Relaxed structures: RuSn4

Films of RuSn4 with (110) faces were cut to different thicknesses. Each has the bulk's composition, and bare surfaces. The in-plane lattice was held at the bulk's, and all atoms relaxed.

RuSn4 (Ccce), relaxed in PBEsol:
{"group": "Ccce", "origin": 2, "cell": {"a": 6.234, "b": 11.789, "c": 6.183}, "sites": [["Ru", "4a", 0, 0.25, 0.25], ["Sn", "16i", 0.1857, 0.1216, 0.5657]]}

The (110) surface of RuSn4 (Ccce), 5.5 Å film, relaxed in PBEsol:
10
Lattice="6.1829 0 0 0 6.667 0 0 0 17.7488" pbc="T T F"
Sn 1.575 3.004 6.998
Sn 4.593 3.641 7.443
Sn 5.6 0.704 7.727
Sn 2.652 6.286 7.656
Ru 0.411 5.083 8.4
Ru 2.68 3.956 9.349
Sn 3.674 1.667 10.022
Sn 0.439 2.753 10.093
Sn 4.681 5.398 10.306
Sn 1.516 6.035 10.751

The (110) surface of RuSn4 (Ccce), 5.5 Å film, relaxed in r2SCAN:
10
Lattice="6.284 0 0 0 6.8554 0 0 0 17.7488" pbc="T T F"
Sn 1.533 3.169 7.014
Sn 4.697 3.747 7.471
Sn 2.706 6.368 7.654
Sn 5.722 0.744 7.78
Ru 0.4 5.277 8.422
Ru 2.742 4.017 9.326
Sn 3.704 1.695 9.969
Sn 0.436 2.926 10.095
Sn 4.729 5.547 10.278
Sn 1.609 6.125 10.735

The (110) surface of RuSn4 (Ccce), 8.2 Å film, relaxed in PBEsol:
15
Lattice="6.1829 0 0 0 6.667 0 0 0 20.486" pbc="T T F"
Sn 4.811 0.65 6.614
Sn 1.944 0.457 7.318
Ru 0.088 5.338 7.639
Sn 1.946 3.473 7.813
Sn 5.051 3.037 8.409
Sn 4.284 6.041 9.284
Sn 1.165 5.648 10.066
Ru 3.166 3.803 10.243
Sn 1.165 1.959 10.42
Sn 4.284 1.566 11.202
Sn 5.051 4.57 12.077
Sn 1.946 4.134 12.673
Ru 0.088 2.269 12.847
Sn 1.944 0.483 13.168
Sn 4.811 0.29 13.872

The (110) surface of RuSn4 (Ccce), 8.2 Å film, relaxed in r2SCAN:
15
Lattice="6.284 0 0 0 6.8554 0 0 0 20.486" pbc="T T F"
Sn 4.864 0.599 6.699
Sn 1.962 0.459 7.308
Ru 0.121 5.456 7.68
Sn 1.848 3.439 7.832
Sn 4.983 3.207 8.249
Sn 4.484 6.147 9.407
Sn 1.338 5.841 10.004
Ru 3.231 3.911 10.243
Sn 1.338 1.98 10.482
Sn 4.484 1.675 11.079
Sn 4.983 4.615 12.237
Sn 1.848 4.383 12.654
Ru 0.121 2.366 12.806
Sn 1.962 0.508 13.178
Sn 4.864 0.368 13.787

The (110) surface of RuSn4 (Ccce), 10.9 Å film, relaxed in PBEsol:
20
Lattice="6.1829 0 0 0 6.667 0 0 0 23.2232" pbc="T T F"
Sn 4.571 0.653 6.618
Sn 1.68 0.506 7.346
Ru 6.029 5.339 7.637
Sn 1.723 3.48 7.829
Sn 4.835 3.027 8.4
Sn 4.069 6.087 9.29
Sn 1.002 5.658 10.021
Ru 3.002 3.825 10.248
Sn 1.062 1.954 10.468
Sn 4.261 1.619 11.214
Sn 5.013 4.556 12.009
Sn 2.03 4.222 12.756
Ru 0.089 2.35 12.975
Sn 2.089 0.517 13.202
Sn 5.206 0.088 13.933
Sn 4.439 3.149 14.823
Sn 1.369 2.695 15.395
Ru 3.246 0.836 15.586
Sn 1.411 5.67 15.877
Sn 4.703 5.522 16.605

The (110) surface of RuSn4 (Ccce), 10.9 Å film, relaxed in r2SCAN:
20
Lattice="6.284 0 0 0 6.8554 0 0 0 23.2232" pbc="T T F"
Sn 4.677 0.595 6.706
Sn 1.795 0.488 7.254
Ru 6.245 5.45 7.633
Sn 1.682 3.427 7.882
Sn 4.815 3.211 8.19
Sn 4.322 6.157 9.374
Sn 1.238 5.872 9.889
Ru 3.097 3.918 10.253
Sn 1.335 1.907 10.6
Sn 4.591 1.758 10.956
Sn 4.835 4.592 12.267
Sn 1.807 4.443 12.623
Ru 0.045 2.431 12.97
Sn 1.904 0.478 13.334
Sn 5.104 0.193 13.849
Sn 4.611 3.139 15.033
Sn 1.46 2.923 15.341
Ru 3.181 0.899 15.59
Sn 1.347 5.861 15.969
Sn 4.749 5.754 16.517
